Computed properties of HfZrNb3N5 (Imm2)

This crystal was modelled from HfZrTi3N5 (Imm2; itself made from TiN by substitution) by replacing Ti by Nb.

PBE: plane-wave DFT (VASP), gave the structure
PET-OMat-S: machine-learned potential, relaxed for itself

Computing times, on virtual CPUs of a shared server
Method | k-points | One run
PBE (VASP) | 9×9×9 | 3.2 min on 4 CPUs
rSCAN (VASP) | 9×9×9 | 5.1 min on 6 CPUs
PET-OMat-S | n/a | under 1 s on 1 CPU
One run is the wall time to compute the 10-atom cell from scratch, at fixed geometry with those k-points, plus any analysis of its bands, orbitals and charges, which differs between methods.

A machine-learned potential finds that this structure, once disturbed, distorts and gains at least 20 meV per atom. The density of states is a broadened average over interpolated bands, and can be 20% or more from the value at the Fermi level itself.

The crystal is orthorhombic (Imm2). Its primitive cell in JSON:
{"lattice_angstrom": [[-3.1558, 0.0, 0.0], [0.0, 4.4643, 0.0], [1.5779, -2.2322, -7.9724]], "species": ["N", "N", "N", "N", "N", "Nb", "Nb", "Nb", "Zr", "Hf"], "fractional": [[0.9949, 0.4949, 0.9899], [0.6033, 0.1033, 0.2067], [0.1974, 0.6974, 0.3949], [0.7967, 0.2967, 0.5934], [0.4075, 0.9075, 0.815], [0.0061, 0.0061, 0.0121], [0.5936, 0.5936, 0.1871], [0.3962, 0.3962, 0.7925], [0.8055, 0.8055, 0.6109], [0.1988, 0.1988, 0.3976]]}

Property | Method and value
Formation energy (eV/atom) | PBE gives −1.313, PET-OMat-S gives −1.296
Volume per atom (Å³) | PBE gives 11.23, PET-OMat-S gives 11.39
Density of states at E_F (states/eV per atom) | PBE gives 0.40

It has no band gap in PBE, and the states at the Fermi level are mainly Nb d.

At 0 K, PET-OMat-S finds it unstable, with imaginary vibration at the zone centre (down to 155i cm⁻¹).